Relaxed structures: SnGe4Si

One point defect at a time was put into SnGe4Si: Sn-on-Si antisite; Cu interstitial. The perfect cell has 54 atoms. Its lattice was held, and the atoms relaxed.

A neutral Sn-on-Si antisite in SnGe4Si (P3m1), 54-atom cell, relaxed in PBE:
{"group": "R3m", "cell": {"a": 12.438, "c": 30.496}, "sites": [["Ge", "3a", 0, 0, 0.187], ["Ge", "3a", 0, 0, 0.5221], ["Ge", "3a", 0, 0, 0.8619], ["Ge", "9b", 0.1091, 0.5545, 0.6444], ["Ge", "9b", 0.1103, 0.2205, 0.3089], ["Ge", "9b", 0.1109, 0.5554, 0.3102], ["Ge", "9b", 0.2151, 0.4301, 0.4164], ["Ge", "9b", 0.2207, 0.1104, 0.3364], ["Ge", "9b", 0.2209, 0.4417, 0.3348], ["Ge", "9b", 0.2214, 0.1107, 0.4186], ["Ge", "9b", 0.222, 0.4441, 0.7512], ["Ge", "9b", 0.2222, 0.4444, 0.6692], ["Ge", "18c", 0.0006, 0.3334, 0.5214], ["Si", "3a", 0, 0, 0.108], ["Si", "3a", 0, 0, 0.4431], ["Si", "18c", 0.0027, 0.3339, 0.1088], ["Sn", "3a", 0, 0, 0.776], ["Sn", "9b", 0.1071, 0.5536, 0.5569], ["Sn", "9b", 0.1107, 0.2214, 0.2211], ["Sn", "9b", 0.1111, 0.5555, 0.2223]]}

A neutral Cu interstitial in SnGe4Si (P3m1), 54-atom cell, relaxed in PBE:
{"group": "R3m", "cell": {"a": 12.438, "c": 30.496}, "sites": [["Cu", "3a", 0, 0, 0.7314], ["Ge", "3a", 0, 0, 0.2241], ["Ge", "3a", 0, 0, 0.3058], ["Ge", "3a", 0, 0, 0.5572], ["Ge", "3a", 0, 0, 0.64], ["Ge", "3a", 0, 0, 0.8904], ["Ge", "3a", 0, 0, 0.9725], ["Ge", "9b", 0.1035, 0.5518, 0.409], ["Ge", "9b", 0.1094, 0.5547, 0.742], ["Ge", "9b", 0.1099, 0.2198, 0.4082], ["Ge", "9b", 0.2216, 0.1108, 0.8645], ["Ge", "9b", 0.2222, 0.4443, 0.1979], ["Ge", "9b", 0.2222, 0.4444, 0.8652], ["Ge", "18c", 0.0001, 0.3332, 0.557], ["Ge", "18c", 0.0008, 0.3337, 0.9723], ["Si", "9b", 0.1092, 0.5546, 0.3296], ["Si", "9b", 0.111, 0.222, 0.3293], ["Si", "9b", 0.111, 0.2221, 0.9962], ["Sn", "9b", 0.2161, 0.108, 0.1111], ["Sn", "9b", 0.22, 0.4401, 0.4433], ["Sn", "9b", 0.2217, 0.1109, 0.4434]]}
